Relaxed structures: PtCoOSe

Films of PtCoOSe with (11-20) faces were cut to different thicknesses. Each has the bulk's composition, and bare surfaces. Indices refer to the conventional cell of the ordered crystal (R3m). The in-plane lattice was held at the bulk's, and all atoms relaxed.

PtCoOSe (R3m), relaxed in PBEsol (Quantum ESPRESSO):
{"group": "R3m", "cell": {"a": 3.067, "c": 19.835}, "sites": [["Co", "3a", 0, 0, 0.491], ["O", "3a", 0, 0, 0.1087], ["Pt", "3a", 0, 0, 0.009], ["Se", "3a", 0, 0, 0.8913]]}

The (11-20) surface of PtCoOSe (R3m), 4.6 Å film, relaxed in PBEsol (Quantum ESPRESSO):
12
Lattice="6.8446 0 0 -1.3745 5.1318 0 0 0 16.0673" pbc="T T F"
Se 4.121 1.961 6.2
O 1.351 3.245 6.696
Co 1.79 5.037 6.71
Pt -0.514 2.598 6.77
Pt 0.19 0.064 8.034
O 2.083 0.633 8.034
Co 2.61 2.46 8.034
Se 3.487 4.519 8.034
Pt -0.514 2.598 9.298
O 1.351 3.245 9.372
Co 1.79 5.037 9.358
Se 4.121 1.961 9.868

The (11-20) surface of PtCoOSe (R3m), 6.1 Å film, relaxed in PBEsol (Quantum ESPRESSO):
16
Lattice="6.8446 0 0 -1.3745 5.1318 0 0 0 17.6009" pbc="T T F"
Se 4.334 1.783 6.257
O 1.49 3.069 6.545
Pt -0.367 2.441 6.655
Co 2.893 2.635 7.738
Co 1.121 4.403 7.672
Se 3.425 4.817 7.896
Pt 0.099 0.418 8.189
O 2.041 0.962 8.24
Pt -0.588 2.984 9.412
O 1.353 3.528 9.361
Se 4.113 2.251 9.705
Co 3.58 0.069 9.863
Co 1.809 1.837 9.929
Pt -1.055 5.007 10.946
O 2.177 0.503 11.055
Se 3.646 4.349 11.343

The (11-20) surface of PtCoOSe (R3m), 7.7 Å film, relaxed in PBEsol (Quantum ESPRESSO):
20
Lattice="6.8446 0 0 -1.3745 5.1318 0 0 0 19.1345" pbc="T T F"
Se 4.084 1.953 6.2
Co 1.655 5.056 6.74
O 1.268 3.251 6.775
Pt -0.571 2.588 6.929
Co 2.61 2.503 7.945
Se 3.455 4.564 7.929
Pt 0.201 0.057 8.098
O 2.117 0.596 8.162
Se 4.135 2.016 9.567
Pt -0.427 2.575 9.567
O 1.538 3.106 9.567
Co 2.018 5.049 9.567
Pt 0.201 0.057 11.036
O 2.117 0.596 10.972
Co 2.61 2.503 11.19
Se 3.455 4.564 11.205
Pt -0.571 2.588 12.205
O 1.268 3.251 12.359
Co 1.655 5.056 12.395
Se 4.084 1.953 12.934

The (11-20) surface of PtCoOSe (R3m), 9.2 Å film, relaxed in PBEsol (Quantum ESPRESSO):
24
Lattice="6.8446 0 0 -1.3745 5.1318 0 0 0 20.6682" pbc="T T F"
Se 4.315 1.512 6.191
Pt -0.376 2.247 6.529
O 1.451 3.047 6.482
Co 2.818 2.553 7.59
Co 0.636 4.173 7.588
Se 3.454 4.737 7.851
O 2.136 0.772 8.163
Pt 0.115 0.437 8.31
Co 3.377 0.183 9.534
Se 4.171 2.301 9.457
Pt -0.394 2.874 9.667
O 1.539 3.389 9.71
Pt 0.293 0.308 11.001
O 2.226 0.823 10.958
Co 2.69 2.749 11.134
Se 3.484 4.867 11.211
Pt -0.572 3.003 12.358
O 1.449 3.338 12.505
Se 4.141 2.172 12.817
Co 1.323 1.607 13.08
Co 2.131 5.119 13.078
Pt -1.063 4.813 14.139
O 2.138 0.481 14.186
Se 3.627 4.077 14.478
